Magnetic moments of Ag2Co2Si2O7 (Ama2)

The starting structure is that of Na2Zn2Si2O7 (Ama2), with Zn replaced by Co, and Na replaced by Ag.

Method
VASP relaxed the atoms and the lattice in PBE+U, with PBE PAW potentials (O, Si, Co, Ag), a 520 eV cutoff, Gaussian smearing of 0.05 eV, U = 3.32 eV on Co d and 2×5×5 k-points along the computed cell's own vectors. r2SCAN was run once at that geometry, with no U, from the same starting spins. The spins are collinear and spin–orbit coupling is left out, so no moment has an orbital part. An atom's moment is the part within a sphere round it, so the atoms' moments needn't add up to the cell's. In a test, such moments on V to Ni lay typically 0.2 to 0.4 μB from measured ordered moments. In a test, a search of spin orders like the one below ended with antiparallel spins for three in four known antiferromagnets, and with parallel ones for seven in eight ferromagnets.

Computing times, on virtual CPUs of a shared Intel Xeon server
Method | k-points | Work | Runs | Total CPU time
PBE+U (VASP) | 2×5×5 | 1 cell of 26 atoms, relaxed | 8 | 6 h
r2SCAN (VASP) | 2×5×5 | 1 cell of 26 atoms, fixed geometry | 1 | 85 min
A total includes any relaxation, mostly from another method's geometry, and further runs for band edges, spin states, other properties or references, whose cells and meshes can differ.

The PBE+U formation energy is against the pure elements, each relaxed by the same method but with no U on Co. It includes the fitted corrections of Wang et al. (2021) that the Materials Project uses: −0.687 eV for each O and −1.638 eV for each Co. In a test on known compounds, such values lay typically 0.05 eV per atom from measured enthalpies, and over 0.18 in one case of ten. It doesn't show whether the crystal is stable against other compounds.

Results
Net spin moment of the 26-atom cell: PBE+U gives 0.00 μB, r2SCAN gives 0.00 μB
Formation energy: PBE+U gives −1.945 eV/atom
Volume: PBE+U gives 13.27 Å³ per atom

In PBE+U the state given has antiparallel spins that cancel, and a gap at the computed k-points. Its spins started with sizes of 4 μB on Co. The crystal was first relaxed from a start with parallel spins, and two other patterns of signs were then tried at that geometry. The lower lay 4 meV per atom of Co below the first state, so it was relaxed in its turn and is the one given. The first had parallel spins, with a net moment of 12.00 μB for this cell. So small a difference leaves the true order open. The relaxation kept the symmetry of the atoms and their starting spins. Any distortions of under 0.02 Å were then averaged out.

Structure
The crystal is orthorhombic (Ama2). Its 26-atom cell in extended XYZ format, in Å:
26
Lattice="13.9229 0 0 0 4.8144 2.5731 0 -4.8144 2.5731" pbc="T T T"
O 5.126 0.389 3.432
O 8.797 -0.389 3.432
O 1.835 0.389 3.432
O 12.088 -0.389 3.432
O 6.078 -2.146 3.528
O 7.845 2.146 3.528
O 0.883 -2.146 3.528
O 13.04 2.146 3.528
O 5.182 -1.142 1.188
O 8.741 1.142 1.188
O 1.78 -1.142 1.188
O 12.143 1.142 1.188
O 10.442 1.747 3.185
O 3.481 -1.747 3.185
Si 4.99 -1.118 2.82
Si 8.933 1.118 2.82
Si 1.972 -1.118 2.82
Si 11.951 1.118 2.82
Co 5.921 2.054 2.861
Co 8.002 -2.054 2.861
Co 1.04 2.054 2.861
Co 12.883 -2.054 2.861
Ag 3.481 -4.387 2.745
Ag 10.442 4.387 2.745
Ag 6.961 0 0.244
Ag 0 0 0.244

Spin moments in μB, in the same order of atoms:
PBE+U: 0.04 −0.04 −0.04 0.04 0.00 0.00 0.00 0.00 0.04 −0.04 −0.04 0.04 0.00 0.00 0.01 −0.01 −0.01 0.01 2.70 −2.70 −2.70 2.70 0.00 0.00 0.00 0.00
r2SCAN: 0.06 −0.06 −0.06 0.06 0.00 0.00 0.00 0.00 0.06 −0.06 −0.06 0.06 0.00 0.00 0.01 −0.01 −0.01 0.01 2.64 −2.64 −2.64 2.64 0.00 0.00 0.00 0.00